Relaxed structures: LiYS2

In LiYS2, every S atom was replaced by O, Se or Te. Each began in the structure of LiYS2, and the atoms and the lattice relaxed within its symmetry.

LiYS2 (I41/amd), relaxed in r2SCAN+D3(BJ)-ATM (our DFT code):
{"group": "I4_1/amd", "origin": 2, "cell": {"a": 5.413, "c": 11.07}, "sites": [["Li", "4b", 0, 0.25, 0.375], ["S", "8e", 0, 0.25, 0.1204], ["Y", "4a", 0, 0.25, 0.875]]}

LiYS2 (I41/amd), relaxed in HSEsol+SOC (our DFT code):
{"group": "I4_1/amd", "origin": 2, "cell": {"a": 5.377, "c": 11.018}, "sites": [["Li", "4b", 0, 0.25, 0.375], ["S", "8e", 0, 0.25, 0.1199], ["Y", "4a", 0, 0.25, 0.875]]}

LiYS2 (I41/amd), relaxed in WC (SIESTA):
{"group": "I4_1/amd", "origin": 2, "cell": {"a": 5.389, "c": 10.979}, "sites": [["Li", "4b", 0, 0.25, 0.375], ["S", "8e", 0, 0.25, 0.121], ["Y", "4a", 0, 0.25, 0.875]]}

LiYO2 (I41/amd), unstable to distortion according to a learned potential, relaxed in HSE06 (our DFT code):
{"group": "I4_1/amd", "origin": 2, "cell": {"a": 4.403, "c": 10.512}, "sites": [["Li", "4b", 0, 0.25, 0.375], ["O", "8e", 0, 0.25, 0.0947], ["Y", "4a", 0, 0.25, 0.875]]}

LiYO2 (I41/amd), unstable to distortion according to a learned potential, relaxed in r2SCAN+D3(BJ)-ATM (our DFT code):
{"group": "I4_1/amd", "origin": 2, "cell": {"a": 4.425, "c": 10.315}, "sites": [["Li", "4b", 0, 0.25, 0.375], ["O", "8e", 0, 0.25, 0.0982], ["Y", "4a", 0, 0.25, 0.875]]}

LiYO2 (I41/amd), unstable to distortion according to a learned potential, relaxed in mBEEF (VASP):
{"group": "I4_1/amd", "origin": 2, "cell": {"a": 4.397, "c": 10.639}, "sites": [["Li", "4b", 0, 0.25, 0.375], ["O", "8e", 0, 0.25, 0.0938], ["Y", "4a", 0, 0.25, 0.875]]}

LiYO2 (I41/amd), unstable to distortion according to a learned potential, relaxed in HSEsol+SOC (our DFT code):
{"group": "I4_1/amd", "origin": 2, "cell": {"a": 4.382, "c": 10.361}, "sites": [["Li", "4b", 0, 0.25, 0.375], ["O", "8e", 0, 0.25, 0.0958], ["Y", "4a", 0, 0.25, 0.875]]}

LiYSe2 (I41/amd), relaxed in HSE06 (our DFT code):
{"group": "I4_1/amd", "origin": 2, "cell": {"a": 5.661, "c": 11.578}, "sites": [["Li", "4b", 0, 0.25, 0.375], ["Se", "8e", 0, 0.25, 0.1205], ["Y", "4a", 0, 0.25, 0.875]]}

LiYSe2 (I41/amd), relaxed in r2SCAN+D3(BJ)-ATM (our DFT code):
{"group": "I4_1/amd", "origin": 2, "cell": {"a": 5.653, "c": 11.491}, "sites": [["Li", "4b", 0, 0.25, 0.375], ["Se", "8e", 0, 0.25, 0.1219], ["Y", "4a", 0, 0.25, 0.875]]}

LiYSe2 (I41/amd), relaxed in mBEEF (VASP):
{"group": "I4_1/amd", "origin": 2, "cell": {"a": 5.671, "c": 11.67}, "sites": [["Li", "4b", 0, 0.25, 0.375], ["Se", "8e", 0, 0.25, 0.1195], ["Y", "4a", 0, 0.25, 0.875]]}

LiYSe2 (I41/amd), relaxed in HSEsol+SOC (our DFT code):
{"group": "I4_1/amd", "origin": 2, "cell": {"a": 5.617, "c": 11.422}, "sites": [["Li", "4b", 0, 0.25, 0.375], ["Se", "8e", 0, 0.25, 0.1218], ["Y", "4a", 0, 0.25, 0.875]]}

LiYTe2 (I41/amd), relaxed in HSE06 (our DFT code):
{"group": "I4_1/amd", "origin": 2, "cell": {"a": 6.098, "c": 12.349}, "sites": [["Li", "4b", 0, 0.25, 0.375], ["Te", "8e", 0, 0.25, 0.1227], ["Y", "4a", 0, 0.25, 0.875]]}

LiYTe2 (I41/amd), relaxed in LDA (GPAW):
{"group": "I4_1/amd", "origin": 2, "cell": {"a": 5.978, "c": 11.971}, "sites": [["Li", "4b", 0, 0.25, 0.375], ["Te", "8e", 0, 0.25, 0.1258], ["Y", "4a", 0, 0.25, 0.875]]}

LiYTe2 (I41/amd), relaxed in r2SCAN+D3(BJ)-ATM (our DFT code):
{"group": "I4_1/amd", "origin": 2, "cell": {"a": 6.094, "c": 12.298}, "sites": [["Li", "4b", 0, 0.25, 0.375], ["Te", "8e", 0, 0.25, 0.1235], ["Y", "4a", 0, 0.25, 0.875]]}

LiYTe2 (I41/amd), relaxed in mBEEF (VASP):
{"group": "I4_1/amd", "origin": 2, "cell": {"a": 6.12, "c": 12.469}, "sites": [["Li", "4b", 0, 0.25, 0.375], ["Te", "8e", 0, 0.25, 0.1214], ["Y", "4a", 0, 0.25, 0.875]]}

LiYTe2 (I41/amd), relaxed in HSEsol+SOC (our DFT code):
{"group": "I4_1/amd", "origin": 2, "cell": {"a": 6.046, "c": 12.193}, "sites": [["Li", "4b", 0, 0.25, 0.375], ["Te", "8e", 0, 0.25, 0.1238], ["Y", "4a", 0, 0.25, 0.875]]}

LiYTe2 (I41/amd), relaxed in WC (SIESTA):
{"group": "I4_1/amd", "origin": 2, "cell": {"a": 6.052, "c": 12.171}, "sites": [["Li", "4b", 0, 0.25, 0.375], ["Te", "8e", 0, 0.25, 0.1245], ["Y", "4a", 0, 0.25, 0.875]]}

LiYSe2 (I41/amd), held on the lattice of LiYS2, relaxed in HSE06 (our DFT code):
{"group": "I4_1/amd", "origin": 2, "cell": {"a": 5.413, "c": 11.174}, "sites": [["Li", "4b", 0, 0.25, 0.375], ["Se", "8e", 0, 0.25, 0.1265], ["Y", "4a", 0, 0.25, 0.875]]}

LiYSe2 (I41/amd), held on the lattice of LiYS2, relaxed in r2SCAN (our DFT code):
{"group": "I4_1/amd", "origin": 2, "cell": {"a": 5.43, "c": 11.185}, "sites": [["Li", "4b", 0, 0.25, 0.375], ["Se", "8e", 0, 0.25, 0.1264], ["Y", "4a", 0, 0.25, 0.875]]}

LiYSe2 (I41/amd), held on the lattice of LiYS2, relaxed in r2SCAN+D3(BJ)-ATM (our DFT code):
{"group": "I4_1/amd", "origin": 2, "cell": {"a": 5.413, "c": 11.069}, "sites": [["Li", "4b", 0, 0.25, 0.375], ["Se", "8e", 0, 0.25, 0.1279], ["Y", "4a", 0, 0.25, 0.875]]}

LiYSe2 (I41/amd), held on the lattice of LiYS2, relaxed in mBEEF (VASP):
{"group": "I4_1/amd", "origin": 2, "cell": {"a": 5.422, "c": 11.213}, "sites": [["Li", "4b", 0, 0.25, 0.375], ["Se", "8e", 0, 0.25, 0.1263], ["Y", "4a", 0, 0.25, 0.875]]}

LiYSe2 (I41/amd), held on the lattice of LiYS2, relaxed in HSEsol+SOC (our DFT code):
{"group": "I4_1/amd", "origin": 2, "cell": {"a": 5.377, "c": 11.017}, "sites": [["Li", "4b", 0, 0.25, 0.375], ["Se", "8e", 0, 0.25, 0.1277], ["Y", "4a", 0, 0.25, 0.875]]}
